AgCoMnO4 (Pnma)

The starting structure is that of AgCuVO4 (Pnma), with Cu replaced by Co, and V replaced by Mn.

VASP relaxed the atoms and the lattice in PBE+U, with PBE PAW potentials (O, Mn_pv, Co, Ag), a 520 eV cutoff, Gaussian smearing of 0.05 eV, U = 3.9 eV on Mn d, U = 3.32 eV on Co d and 3×4×4 k-points along the computed cell's own vectors. r2SCAN was run once at that geometry, with no U, from the same starting spins. The spins are collinear and spin–orbit coupling is left out, so no moment has an orbital part. An atom's moment is the part within a sphere round it, so the atoms' moments needn't add up to the cell's. In a test, such moments on V to Ni lay typically 0.2 to 0.4 μB from measured ordered moments. In a test, a search of spin orders like the one below ended with antiparallel spins for three in four known antiferromagnets, and with parallel ones for seven in eight ferromagnets.

Computing times, on virtual CPUs of a shared Intel Xeon server
Method | k-points | Work | Runs | Total CPU time
PBE+U (VASP) | 3×4×4 | 1 cell of 28 atoms, relaxed | 16 | 37 h
r2SCAN (VASP) | 3×4×4 | 1 cell of 28 atoms, fixed geometry | 1 | 2.7 h
A total includes any relaxation, mostly from another method's geometry, and further runs for band edges, spin states, other properties or references, whose cells and meshes can differ.

The PBE+U formation energy is against the pure elements, each relaxed by the same method but with no U on Mn or Co. It includes the fitted corrections of Wang et al. (2021) that the Materials Project uses: −0.687 eV for each O, −1.668 eV for each Mn and −1.638 eV for each Co. In a test on known compounds, such values lay typically 0.05 eV per atom from measured enthalpies, and over 0.18 in one case of ten. It doesn't show whether the crystal is stable against other compounds.

The crystal is orthorhombic (Pnma). Its 28-atom cell in extended XYZ format, in Å:
28
Lattice="9.3562 0 0 0 6.7844 0 0 0 5.2999" pbc="T T T"
O 8.111 5.088 4.952
O 5.923 1.696 2.303
O 1.245 1.696 0.347
O 3.433 5.088 2.997
O 8.295 1.696 4.114
O 5.739 5.088 1.464
O 1.061 5.088 1.186
O 3.617 1.696 3.835
O 5.758 3.722 4.267
O 8.276 3.062 1.617
O 3.598 0.33 1.033
O 1.08 6.454 3.682
O 3.598 3.062 1.033
O 1.08 3.722 3.682
O 5.758 6.454 4.267
O 8.276 0.33 1.617
Mn 6.351 5.088 5.148
Mn 7.684 1.696 2.498
Mn 3.006 1.696 0.152
Mn 1.673 5.088 2.802
Co 4.678 0 2.65
Co 0 0 0
Co 4.678 3.392 2.65
Co 0 3.392 0
Ag 7.942 5.088 2.615
Ag 6.092 1.696 5.265
Ag 1.414 1.696 2.685
Ag 3.264 5.088 0.035

Spin moments in μB, in the same order of atoms:
PBE+U: 0.10 0.10 0.10 0.10 0.09 0.09 0.09 0.09 0.06 0.06 0.06 0.06 0.06 0.06 0.06 0.06 −2.05 −2.05 −2.05 −2.05 2.70 2.70 2.70 2.70 0.03 0.03 0.03 0.03
r2SCAN: 0.08 0.08 0.08 0.08 0.05 0.05 0.05 0.05 0.03 0.03 0.03 0.03 0.03 0.03 0.03 0.03 −1.81 −1.81 −1.81 −1.81 2.65 2.65 2.65 2.65 0.01 0.01 0.01 0.01

Property | Method and value
Net spin moment of the 28-atom cell | PBE+U gives 4.00 μB, r2SCAN gives 4.00 μB
Formation energy | PBE+U gives −1.105 eV/atom
Volume | PBE+U gives 12.01 Å³ per atom

In PBE+U the state given has antiparallel spins that don't cancel, and a gap at the computed k-points. Its spins started with sizes of 5 μB on Mn and 4 μB on Co. The crystal was first relaxed from a start with parallel spins, and two other patterns of signs were then tried at that geometry. The lower lay 24 meV per atom of Co or Mn below the first state, so it was relaxed in its turn and is the one given. The first had parallel spins, with a net moment of 20.00 μB for this cell. An order that wasn't tried may lie lower. The relaxation kept the symmetry of the atoms and their starting spins. Any distortions of under 0.02 Å were then averaged out.